YIrCu2B (P4/mmm)

YIrCu2B was built from YIrRh2B (P4/mmm) by replacing Rh by Cu.

Method
r2SCAN: meta-GGA DFT (our DFT code), gave the structure
PBEsol: plane-wave DFT (our DFT code), relaxed for itself

Computing times, on virtual CPUs of a shared AMD EPYC server
Method | k-points | One run
r2SCAN (our DFT code) | 8×8×8 | 32 s on 1 CPU
PBEsol (our DFT code) | 8×8×8 | 24 s on 1 CPU
r2SCAN+SOC (our DFT code) | 8×8×8 | 59 s on 1 CPU
HSE06 (our DFT code) | 7×7×7 | 45 s on 2 CPUs
One run is the wall time to compute the 5-atom cell from scratch, at fixed geometry with those k-points, plus any analysis of its bands, orbitals and charges, which differs between methods.

A machine-learned potential finds that this structure, once disturbed, distorts and gains at least 113 meV per atom. The plasma energy is the unscreened one, from the bands' slopes on the Fermi surface, which was sampled on a fine grid of its own, and not on the k-mesh. It is not the plasmon's energy, which is shifted by transitions between bands. Among metals that have been measured, Drude fits to optical data mostly come within 10% of such values for simple and noble metals. They are up to about 40% lower for transition metals and their compounds, and lower still for strongly correlated ones. The mean over directions is a root mean square, and can be far from the value in any one direction: here the values in the basal plane and along c differ by a factor of up to 1.7. Spin-orbit coupling can matter with Ir: in tests on metals with 5d elements, it lowered the plasma energy by 5% typically and 17% at most. The product ρλ of resistivity and mean free path follows from the Fermi surface alone, which was sampled on a fine grid of its own, and not on the k-mesh. It assumes one mean free path λ for all electrons, and gives neither ρ nor λ by itself. The smaller it is, the less resistivity a thin film's or wire's surfaces add. As a guide to real films it is rough: among metals that have been measured, fits to resistivity against thickness match it for some, and are larger for most, at times tenfold. The mean over directions is a harmonic one, and can be far from the value in any one direction: here the values in the basal plane and along c differ by a factor of up to 2.5. Spin-orbit coupling can matter with Ir: in tests on W and Pt, it raised ρλ by 10 to 25%.

Properties
Formation energy (eV/atom): r2SCAN gives −0.302, PBEsol gives −0.264
Volume per atom (Å³): r2SCAN gives 14.37, PBEsol gives 14.11
Drude plasma energy (mean over directions), in eV: r2SCAN gives 5.62, PBEsol gives 5.50
Resistivity times mean free path, ρλ (mean over directions), in 10⁻¹⁶ Ω m²: r2SCAN gives 11.1, PBEsol gives 11.0

It has no band gap in r2SCAN. It has none in HSE06 either. VdW-DF2 in the program VASP disagrees on the volume per atom, giving 15.70 Å³.

Stability
At 0 K, PBEsol finds it unstable, with imaginary vibration at the zone centre (down to 88i cm⁻¹).

Structure
The crystal is tetragonal (P4/mmm). Its primitive cell in extended XYZ format, in Å:
5
Lattice="4.1197 0 0 0 4.1197 0 0 0 4.2347" pbc="T T T"
B 2.06 2.06 2.117
Y 0 0 0
Cu 0 2.06 2.117
Cu 2.06 0 2.117
Ir 2.06 2.06 0